Relaxed structures: Sc2O2Se

A uniaxial stress strained Sc2O2Se along [0001]. Positive strain is tensile. Indices refer to the conventional cell of the ordered crystal (P-3m1). The atoms and the rest of the lattice relaxed, so that the only stress is the imposed one.

Sc2O2Se (P-3m1), relaxed in rVV10 (VASP):
{"group": "P-3m1", "cell": {"a": 3.613, "c": 6.536}, "sites": [["O", "2d", "1/3", "2/3", 0.6265], ["Sc", "2d", "1/3", "2/3", 0.2959], ["Se", "1a", 0, 0, 0]]}

Sc2O2Se (P-3m1), relaxed in MS-PBEl (VASP):
{"group": "P-3m1", "cell": {"a": 3.614, "c": 6.507}, "sites": [["O", "2d", "1/3", "2/3", 0.6263], ["Sc", "2d", "1/3", "2/3", 0.294], ["Se", "1a", 0, 0, 0]]}

Sc2O2Se (P-3m1), relaxed in HSE06 (VASP):
{"group": "P-3m1", "cell": {"a": 3.578, "c": 6.455}, "sites": [["O", "2d", "1/3", "2/3", 0.6258], ["Sc", "2d", "1/3", "2/3", 0.2957], ["Se", "1a", 0, 0, 0]]}

Sc2O2Se (P-3m1), relaxed in LC-ωPBE (VASP):
{"group": "P-3m1", "cell": {"a": 3.571, "c": 6.424}, "sites": [["O", "2d", "1/3", "2/3", 0.6255], ["Sc", "2d", "1/3", "2/3", 0.2945], ["Se", "1a", 0, 0, 0]]}

Sc2O2Se (P-3m1), -1% uniaxial strain along [0001], relaxed in r2SCAN (VASP):
{"group": "P-3m1", "cell": {"a": 3.599, "c": 6.398}, "sites": [["O", "2d", "1/3", "2/3", 0.6263], ["Sc", "2d", "1/3", "2/3", 0.2952], ["Se", "1a", 0, 0, 0]]}

Sc2O2Se (P-3m1), -1% uniaxial strain along [0001], relaxed in PBEsol (Quantum ESPRESSO):
{"group": "P-3m1", "cell": {"a": 3.56, "c": 6.349}, "sites": [["O", "2d", "1/3", "2/3", 0.627], ["Sc", "2d", "1/3", "2/3", 0.2954], ["Se", "1a", 0, 0, 0]]}

Sc2O2Se (P-3m1), -1% uniaxial strain along [0001], relaxed in rVV10 (VASP):
{"group": "P-3m1", "cell": {"a": 3.623, "c": 6.471}, "sites": [["O", "2d", "1/3", "2/3", 0.6269], ["Sc", "2d", "1/3", "2/3", 0.2958], ["Se", "1a", 0, 0, 0]]}

Sc2O2Se (P-3m1), -1% uniaxial strain along [0001], relaxed in MS-PBEl (VASP):
{"group": "P-3m1", "cell": {"a": 3.624, "c": 6.442}, "sites": [["O", "2d", "1/3", "2/3", 0.6268], ["Sc", "2d", "1/3", "2/3", 0.294], ["Se", "1a", 0, 0, 0]]}

Sc2O2Se (P-3m1), -1% uniaxial strain along [0001], relaxed in HSE06 (VASP):
{"group": "P-3m1", "cell": {"a": 3.589, "c": 6.39}, "sites": [["O", "2d", "1/3", "2/3", 0.6261], ["Sc", "2d", "1/3", "2/3", 0.2955], ["Se", "1a", 0, 0, 0]]}

Sc2O2Se (P-3m1), -1% uniaxial strain along [0001], relaxed in LC-ωPBE (VASP):
{"group": "P-3m1", "cell": {"a": 3.581, "c": 6.36}, "sites": [["O", "2d", "1/3", "2/3", 0.6259], ["Sc", "2d", "1/3", "2/3", 0.2944], ["Se", "1a", 0, 0, 0]]}

Sc2O2Se (P-3m1), -2% uniaxial strain along [0001], relaxed in r2SCAN (VASP):
{"group": "P-3m1", "cell": {"a": 3.61, "c": 6.334}, "sites": [["O", "2d", "1/3", "2/3", 0.6267], ["Sc", "2d", "1/3", "2/3", 0.2949], ["Se", "1a", 0, 0, 0]]}

Sc2O2Se (P-3m1), -2% uniaxial strain along [0001], relaxed in PBEsol (Quantum ESPRESSO):
{"group": "P-3m1", "cell": {"a": 3.571, "c": 6.285}, "sites": [["O", "2d", "1/3", "2/3", 0.6275], ["Sc", "2d", "1/3", "2/3", 0.2952], ["Se", "1a", 0, 0, 0]]}

Sc2O2Se (P-3m1), -2% uniaxial strain along [0001], relaxed in rVV10 (VASP):
{"group": "P-3m1", "cell": {"a": 3.634, "c": 6.405}, "sites": [["O", "2d", "1/3", "2/3", 0.6273], ["Sc", "2d", "1/3", "2/3", 0.2955], ["Se", "1a", 0, 0, 0]]}

Sc2O2Se (P-3m1), -2% uniaxial strain along [0001], relaxed in MS-PBEl (VASP):
{"group": "P-3m1", "cell": {"a": 3.635, "c": 6.377}, "sites": [["O", "2d", "1/3", "2/3", 0.6273], ["Sc", "2d", "1/3", "2/3", 0.294], ["Se", "1a", 0, 0, 0]]}

Sc2O2Se (P-3m1), -2% uniaxial strain along [0001], relaxed in HSE06 (VASP):
{"group": "P-3m1", "cell": {"a": 3.599, "c": 6.326}, "sites": [["O", "2d", "1/3", "2/3", 0.6266], ["Sc", "2d", "1/3", "2/3", 0.2953], ["Se", "1a", 0, 0, 0]]}

Sc2O2Se (P-3m1), -2% uniaxial strain along [0001], relaxed in LC-ωPBE (VASP):
{"group": "P-3m1", "cell": {"a": 3.591, "c": 6.296}, "sites": [["O", "2d", "1/3", "2/3", 0.6263], ["Sc", "2d", "1/3", "2/3", 0.2942], ["Se", "1a", 0, 0, 0]]}

Sc2O2Se (P-3m1), -3% uniaxial strain along [0001], relaxed in r2SCAN (VASP):
{"group": "P-3m1", "cell": {"a": 3.621, "c": 6.269}, "sites": [["O", "2d", "1/3", "2/3", 0.6273], ["Sc", "2d", "1/3", "2/3", 0.2946], ["Se", "1a", 0, 0, 0]]}

Sc2O2Se (P-3m1), -3% uniaxial strain along [0001], relaxed in PBEsol (Quantum ESPRESSO):
{"group": "P-3m1", "cell": {"a": 3.582, "c": 6.221}, "sites": [["O", "2d", "1/3", "2/3", 0.6281], ["Sc", "2d", "1/3", "2/3", 0.2949], ["Se", "1a", 0, 0, 0]]}

Sc2O2Se (P-3m1), -3% uniaxial strain along [0001], relaxed in rVV10 (VASP):
{"group": "P-3m1", "cell": {"a": 3.646, "c": 6.34}, "sites": [["O", "2d", "1/3", "2/3", 0.6279], ["Sc", "2d", "1/3", "2/3", 0.2952], ["Se", "1a", 0, 0, 0]]}

Sc2O2Se (P-3m1), -3% uniaxial strain along [0001], relaxed in MS-PBEl (VASP):
{"group": "P-3m1", "cell": {"a": 3.647, "c": 6.312}, "sites": [["O", "2d", "1/3", "2/3", 0.628], ["Sc", "2d", "1/3", "2/3", 0.2938], ["Se", "1a", 0, 0, 0]]}

Sc2O2Se (P-3m1), -3% uniaxial strain along [0001], relaxed in HSE06 (VASP):
{"group": "P-3m1", "cell": {"a": 3.611, "c": 6.261}, "sites": [["O", "2d", "1/3", "2/3", 0.6271], ["Sc", "2d", "1/3", "2/3", 0.295], ["Se", "1a", 0, 0, 0]]}

Sc2O2Se (P-3m1), -3% uniaxial strain along [0001], relaxed in LC-ωPBE (VASP):
{"group": "P-3m1", "cell": {"a": 3.603, "c": 6.232}, "sites": [["O", "2d", "1/3", "2/3", 0.6269], ["Sc", "2d", "1/3", "2/3", 0.2939], ["Se", "1a", 0, 0, 0]]}

Sc2O2Se (P-3m1), -3% uniaxial strain along [0001], other dimensions held, relaxed in r2SCAN (VASP):
{"group": "P-3m1", "cell": {"a": 3.589, "c": 6.269}, "sites": [["O", "2d", "1/3", "2/3", 0.6275], ["Sc", "2d", "1/3", "2/3", 0.2939], ["Se", "1a", 0, 0, 0]]}

Sc2O2Se (P-3m1), -3% uniaxial strain along [0001], other dimensions held, relaxed in PBEsol (Quantum ESPRESSO):
{"group": "P-3m1", "cell": {"a": 3.55, "c": 6.221}, "sites": [["O", "2d", "1/3", "2/3", 0.6283], ["Sc", "2d", "1/3", "2/3", 0.2941], ["Se", "1a", 0, 0, 0]]}

Sc2O2Se (P-3m1), -3% uniaxial strain along [0001], other dimensions held, relaxed in rVV10 (VASP):
{"group": "P-3m1", "cell": {"a": 3.613, "c": 6.34}, "sites": [["O", "2d", "1/3", "2/3", 0.6281], ["Sc", "2d", "1/3", "2/3", 0.2945], ["Se", "1a", 0, 0, 0]]}

Sc2O2Se (P-3m1), -3% uniaxial strain along [0001], other dimensions held, relaxed in MS-PBEl (VASP):
{"group": "P-3m1", "cell": {"a": 3.614, "c": 6.312}, "sites": [["O", "2d", "1/3", "2/3", 0.6281], ["Sc", "2d", "1/3", "2/3", 0.293], ["Se", "1a", 0, 0, 0]]}

Sc2O2Se (P-3m1), -3% uniaxial strain along [0001], other dimensions held, relaxed in HSE06 (VASP):
{"group": "P-3m1", "cell": {"a": 3.578, "c": 6.261}, "sites": [["O", "2d", "1/3", "2/3", 0.6274], ["Sc", "2d", "1/3", "2/3", 0.2943], ["Se", "1a", 0, 0, 0]]}

Sc2O2Se (P-3m1), -3% uniaxial strain along [0001], other dimensions held, relaxed in LC-ωPBE (VASP):
{"group": "P-3m1", "cell": {"a": 3.57, "c": 6.232}, "sites": [["O", "2d", "1/3", "2/3", 0.6272], ["Sc", "2d", "1/3", "2/3", 0.2932], ["Se", "1a", 0, 0, 0]]}
